Relaxed structures: TiNb2Ru4Al

In TiNb2Ru4Al, one Al atom in 4 was replaced by Hg or Pb. All runs used one cell of 32 atoms, in which the atoms and the lattice relaxed.

TiNb2Ru4Al (R-3m), relaxed in N12 (VASP):
{"group": "R-3m", "cell": {"a": 4.35, "c": 21.418}, "sites": [["Al", "3a", 0, 0, 0], ["Nb", "6c", 0, 0, 0.2521], ["Ru", "6c", 0, 0, 0.1254], ["Ru", "6c", 0, 0, 0.3757], ["Ti", "3b", 0, 0, 0.5]]}

TiNb2Ru4Al (R-3m), relaxed in r2SCAN+rVV10 (our DFT code):
{"group": "R-3m", "cell": {"a": 4.358, "c": 21.47}, "sites": [["Al", "3a", 0, 0, 0], ["Nb", "6c", 0, 0, 0.2516], ["Ru", "6c", 0, 0, 0.125], ["Ru", "6c", 0, 0, 0.3752], ["Ti", "3b", 0, 0, 0.5]]}

Hg substituting for Al in TiNb2Ru4Al (R-3m), 1 in 4, relaxed in r2SCAN (our DFT code):
{"group": "R-3m", "cell": {"a": 8.78, "c": 21.584}, "sites": [["Al", "9e", 0, 0.5, 0], ["Hg", "3a", 0, 0, 0], ["Nb", "6c", 0, 0, 0.252], ["Nb", "18h", 0.0002, 0.5001, 0.7479], ["Ru", "6c", 0, 0, 0.129], ["Ru", "6c", 0, 0, 0.3765], ["Ru", "18h", 0.0022, 0.5011, 0.1257], ["Ru", "18h", 0.0093, 0.5047, 0.377], ["Ti", "3b", 0, 0, 0.5], ["Ti", "9d", 0, 0.5, 0.5]]}

Hg substituting for Al in TiNb2Ru4Al (R-3m), 1 in 4, relaxed in PBEsol (our DFT code):
{"group": "R-3m", "cell": {"a": 8.731, "c": 21.457}, "sites": [["Al", "9e", 0, 0.5, 0], ["Hg", "3a", 0, 0, 0], ["Nb", "6c", 0, 0, 0.2519], ["Nb", "18h", 0.0005, 0.5002, 0.7481], ["Ru", "6c", 0, 0, 0.1291], ["Ru", "6c", 0, 0, 0.3765], ["Ru", "18h", 0.002, 0.501, 0.1257], ["Ru", "18h", 0.009, 0.5045, 0.377], ["Ti", "3b", 0, 0, 0.5], ["Ti", "9d", 0, 0.5, 0.5]]}

Hg substituting for Al in TiNb2Ru4Al (R-3m), 1 in 4, relaxed in N12 (VASP):
{"group": "R-3m", "cell": {"a": 8.75, "c": 21.461}, "sites": [["Al", "9e", 0, 0.5, 0], ["Hg", "3a", 0, 0, 0], ["Nb", "6c", 0, 0, 0.2525], ["Nb", "18h", 0.0005, 0.5003, 0.2524], ["Ru", "6c", 0, 0, 0.1297], ["Ru", "6c", 0, 0, 0.3771], ["Ru", "18h", 0.0024, 0.5012, 0.1261], ["Ru", "18h", 0.0088, 0.5044, 0.3776], ["Ti", "3b", 0, 0, 0.5], ["Ti", "9d", 0, 0.5, 0.5]]}

Hg substituting for Al in TiNb2Ru4Al (R-3m), 1 in 4, relaxed in r2SCAN+rVV10 (our DFT code):
{"group": "R-3m", "cell": {"a": 8.757, "c": 21.532}, "sites": [["Al", "9e", 0, 0.5, 0], ["Hg", "3a", 0, 0, 0], ["Nb", "6c", 0, 0, 0.2519], ["Nb", "18h", 0.0003, 0.5001, 0.748], ["Ru", "6c", 0, 0, 0.1288], ["Ru", "6c", 0, 0, 0.3764], ["Ru", "18h", 0.002, 0.501, 0.1256], ["Ru", "18h", 0.0091, 0.5045, 0.3769], ["Ti", "3b", 0, 0, 0.5], ["Ti", "9d", 0, 0.5, 0.5]]}

Hg substituting for Al in TiNb2Ru4Al (R-3m), 1 in 4, relaxed in HSE06 (our DFT code):
{"group": "R-3m", "cell": {"a": 8.738, "c": 21.481}, "sites": [["Al", "9e", 0, 0.5, 0], ["Hg", "3a", 0, 0, 0], ["Nb", "6c", 0, 0, 0.252], ["Nb", "18h", 0.0001, 0.5001, 0.748], ["Ru", "6c", 0, 0, 0.1289], ["Ru", "6c", 0, 0, 0.3765], ["Ru", "18h", 0.0019, 0.5009, 0.1257], ["Ru", "18h", 0.0091, 0.5045, 0.377], ["Ti", "3b", 0, 0, 0.5], ["Ti", "9d", 0, 0.5, 0.5]]}

Pb substituting for Al in TiNb2Ru4Al (R-3m), 1 in 4, relaxed in r2SCAN (our DFT code):
{"group": "R-3m", "cell": {"a": 8.787, "c": 21.645}, "sites": [["Al", "9e", 0, 0.5, 0], ["Nb", "6c", 0, 0, 0.2517], ["Nb", "18h", 0.0057, 0.5029, 0.25], ["Pb", "3a", 0, 0, 0], ["Ru", "6c", 0, 0, 0.1283], ["Ru", "6c", 0, 0, 0.3751], ["Ru", "18h", 0.0003, 0.5001, 0.875], ["Ru", "18h", 0.0083, 0.5042, 0.3763], ["Ti", "3b", 0, 0, 0.5], ["Ti", "9d", 0, 0.5, 0.5]]}

Pb substituting for Al in TiNb2Ru4Al (R-3m), 1 in 4, relaxed in PBEsol (our DFT code):
{"group": "R-3m", "cell": {"a": 8.739, "c": 21.526}, "sites": [["Al", "9e", 0, 0.5, 0], ["Nb", "6c", 0, 0, 0.2516], ["Nb", "18h", 0.0053, 0.5027, 0.25], ["Pb", "3a", 0, 0, 0], ["Ru", "6c", 0, 0, 0.1284], ["Ru", "6c", 0, 0, 0.3753], ["Ru", "18h", 0.0002, 0.5001, 0.8749], ["Ru", "18h", 0.0082, 0.5041, 0.3764], ["Ti", "3b", 0, 0, 0.5], ["Ti", "9d", 0, 0.5, 0.5]]}

Pb substituting for Al in TiNb2Ru4Al (R-3m), 1 in 4, relaxed in N12 (VASP):
{"group": "R-3m", "cell": {"a": 8.754, "c": 21.539}, "sites": [["Al", "9e", 0, 0.5, 0], ["Nb", "6c", 0, 0, 0.2524], ["Nb", "18h", 0.0068, 0.5034, 0.2503], ["Pb", "3a", 0, 0, 0], ["Ru", "6c", 0, 0, 0.129], ["Ru", "6c", 0, 0, 0.3754], ["Ru", "18h", 0.0009, 0.5005, 0.8747], ["Ru", "18h", 0.0075, 0.5038, 0.3768], ["Ti", "3b", 0, 0, 0.5], ["Ti", "9d", 0, 0.5, 0.5]]}

Pb substituting for Al in TiNb2Ru4Al (R-3m), 1 in 4, relaxed in r2SCAN+rVV10 (our DFT code):
{"group": "R-3m", "cell": {"a": 8.764, "c": 21.593}, "sites": [["Al", "9e", 0, 0.5, 0], ["Nb", "6c", 0, 0, 0.2517], ["Nb", "18h", 0.0058, 0.5029, 0.25], ["Pb", "3a", 0, 0, 0], ["Ru", "6c", 0, 0, 0.1281], ["Ru", "6c", 0, 0, 0.375], ["Ru", "18h", 0.0005, 0.5003, 0.875], ["Ru", "18h", 0.008, 0.504, 0.3762], ["Ti", "3b", 0, 0, 0.5], ["Ti", "9d", 0, 0.5, 0.5]]}

Pb substituting for Al in TiNb2Ru4Al (R-3m), 1 in 4, relaxed in HSE06 (our DFT code):
{"group": "R-3m", "cell": {"a": 8.744, "c": 21.543}, "sites": [["Al", "9e", 0, 0.5, 0], ["Nb", "6c", 0, 0, 0.2519], ["Nb", "18h", 0.0085, 0.5043, 0.2495], ["Pb", "3a", 0, 0, 0], ["Ru", "6c", 0, 0, 0.1281], ["Ru", "6c", 0, 0, 0.3742], ["Ru", "18h", 0.0028, 0.5014, 0.8752], ["Ru", "18h", 0.0073, 0.5037, 0.3765], ["Ti", "3b", 0, 0, 0.5], ["Ti", "9d", 0, 0.5, 0.5]]}
